Relaxed structures: NaZn2

Hydrostatic pressure was applied to NaZn2. The atoms and the lattice relaxed at each pressure.

NaZn2 (P6/mmm), unstable to distortion according to a learned potential, relaxed in PBEsol (VASP):
{"group": "P6/mmm", "cell": {"a": 4.606, "c": 2.946}, "sites": [["Na", "1a", 0, 0, 0], ["Zn", "2d", "1/3", "2/3", 0.5]]}

NaZn2 (P6/mmm), unstable to distortion according to a learned potential, relaxed in PW91 (SIESTA):
{"group": "P6/mmm", "cell": {"a": 4.606, "c": 3.032}, "sites": [["Na", "1a", 0, 0, 0], ["Zn", "2d", "1/3", "2/3", 0.5]]}

NaZn2 (P6/mmm), at 4 GPa, relaxed in PBEsol (VASP):
{"group": "P6/mmm", "cell": {"a": 4.529, "c": 2.779}, "sites": [["Na", "1a", 0, 0, 0], ["Zn", "2d", "1/3", "2/3", 0.5]]}

NaZn2 (P6/mmm), at 4 GPa, relaxed in PW91 (SIESTA):
{"group": "P6/mmm", "cell": {"a": 4.562, "c": 2.833}, "sites": [["Na", "1a", 0, 0, 0], ["Zn", "2d", "1/3", "2/3", 0.5]]}

NaZn2 (P6/mmm), at 8 GPa, relaxed in PBEsol (VASP):
{"group": "P6/mmm", "cell": {"a": 4.467, "c": 2.681}, "sites": [["Na", "1a", 0, 0, 0], ["Zn", "2d", "1/3", "2/3", 0.5]]}

NaZn2 (P6/mmm), at 8 GPa, relaxed in PW91 (SIESTA):
{"group": "P6/mmm", "cell": {"a": 4.498, "c": 2.725}, "sites": [["Na", "1a", 0, 0, 0], ["Zn", "2d", "1/3", "2/3", 0.5]]}

NaZn2 (P6/mmm), at 16 GPa, relaxed in PBEsol (VASP):
{"group": "P6/mmm", "cell": {"a": 4.367, "c": 2.561}, "sites": [["Na", "1a", 0, 0, 0], ["Zn", "2d", "1/3", "2/3", 0.5]]}

NaZn2 (P6/mmm), at 16 GPa, relaxed in r2SCAN (GPAW):
{"group": "P6/mmm", "cell": {"a": 4.388, "c": 2.568}, "sites": [["Na", "1a", 0, 0, 0], ["Zn", "2d", "1/3", "2/3", 0.5]]}

NaZn2 (P6/mmm), at 16 GPa, relaxed in PW91 (SIESTA):
{"group": "P6/mmm", "cell": {"a": 4.405, "c": 2.599}, "sites": [["Na", "1a", 0, 0, 0], ["Zn", "2d", "1/3", "2/3", 0.5]]}
